Mg6Se5Te (P3m1)

This crystal was modelled from Cd6Se5Te (P3m1; itself made from CdSe by substitution) by replacing Cd by Mg.

Method
Our DFT code relaxed the cell in PBE, with our DFT code's soft PAW datasets, plane waves to 420 eV, Gaussian smearing of 0.02 eV. That geometry also served for the hybrid HSE06 (VASP). A copy was also relaxed with the machine-learned potential SevenNet-0 and r2SCAN (our DFT code).

Computing times, on virtual CPUs of a shared Intel Xeon (Granite Rapids) server
Method | k-points | One run
PBE (our DFT code) | 7×7×1 | 76 s on 1 CPU
r2SCAN (our DFT code) | 7×7×1 | 46 s on 1 CPU
HSE06 (VASP) | 4×4×1 | not given
SevenNet-0 | n/a | under 1 s on 1 CPU
One run is the wall time to compute the 12-atom cell from scratch, at fixed geometry with those k-points, plus any analysis of its bands, orbitals and charges, which differs between methods.

Spin-orbit coupling is left out of the properties listed below, though the crystal holds Te.

Structure
The crystal is trigonal, P3m1 (No. 156), with a = 4.315 Å, c = 20.910 Å. Its sites are Se 1a (0, 0, 0.1173), 1b (1/3, 2/3, 0.6307), 1a (0, 0, 0.4684), 1b (1/3, 2/3, 0.9551), 1a (0, 0, 0.7929); Mg 1b (1/3, 2/3, 0.1549), 1a (0, 0, 0.3440), 1b (1/3, 2/3, 0.5063), 1a (0, 0, 0.6685), 1b (1/3, 2/3, 0.8307), 1a (0, 0, 0.9930); Te 1b (1/3, 2/3, 0.2899).

Properties
Property | PBE | HSE06 | SevenNet-0 | r2SCAN
Band gap (eV) | 1.58 | 2.42 | n/a | 2.26
Formation energy (eV/atom) | −1.185 | n/a | −1.182 | −1.389
Volume per atom (Å³) | 28.09 | n/a | 28.11 | 27.45
Mean static permittivity | 7.6 | n/a | n/a | 6.9
Bulk modulus (GPa) | 42 | n/a | 43 | 47
Harmonic-mean electron mass (m_e) | 0.193 | n/a | n/a | 0.219

In PBE the gap is direct; the valence edge is mainly Te p; the conduction edge is mainly Mg s and Se s.

Stability
At 0 K, PBE finds no imaginary vibration at the zone centre.